Relaxed structures: Sn3N4

In Sn3N4, every N atom was replaced by P, As or Sb. Each began in the structure of Sn3N4, and the atoms and the lattice relaxed within its symmetry.

Sn3P4 (P63/m), unstable to distortion according to a learned potential, relaxed in r2SCAN (VASP):
{"group": "P6_3/m", "cell": {"a": 10.804, "c": 4.085}, "sites": [["P", "2d", "1/3", "2/3", 0.75], ["P", "6h", 0.0312, 0.6456, 0.25], ["Sn", "6h", 0.1778, 0.7769, 0.75]]}

Sn3P4 (P63/m), unstable to distortion according to a learned potential, relaxed in LDA (CP2K):
{"group": "P6_3/m", "cell": {"a": 10.582, "c": 4.023}, "sites": [["P", "2d", "1/3", "2/3", 0.75], ["P", "6h", 0.0339, 0.6371, 0.25], ["Sn", "6h", 0.1785, 0.7802, 0.75]]}

Sn3As4 (P63/m), unstable to distortion according to a learned potential, relaxed in r2SCAN (VASP):
{"group": "P6_3/m", "cell": {"a": 11.174, "c": 4.257}, "sites": [["As", "2d", "1/3", "2/3", 0.75], ["As", "6h", 0.0398, 0.642, 0.25], ["Sn", "6h", 0.1821, 0.7852, 0.75]]}

Sn3As4 (P63/m), unstable to distortion according to a learned potential, relaxed in LDA (CP2K):
{"group": "P6_3/m", "cell": {"a": 10.841, "c": 4.203}, "sites": [["As", "2d", "1/3", "2/3", 0.75], ["As", "6h", 0.0467, 0.6353, 0.25], ["Sn", "6h", 0.1825, 0.7916, 0.75]]}

Sn3Sb4 (P63/m), relaxed in r2SCAN (VASP):
{"group": "P6_3/m", "cell": {"a": 11.781, "c": 4.656}, "sites": [["Sb", "2d", "1/3", "2/3", 0.75], ["Sb", "6h", 0.0516, 0.6372, 0.25], ["Sn", "6h", 0.1821, 0.7947, 0.75]]}

Sn3Sb4 (P63/m), relaxed in LDA (CP2K):
{"group": "P6_3/m", "cell": {"a": 11.499, "c": 4.515}, "sites": [["Sb", "2d", "1/3", "2/3", 0.75], ["Sb", "6h", 0.0578, 0.6312, 0.25], ["Sn", "6h", 0.1844, 0.8017, 0.75]]}
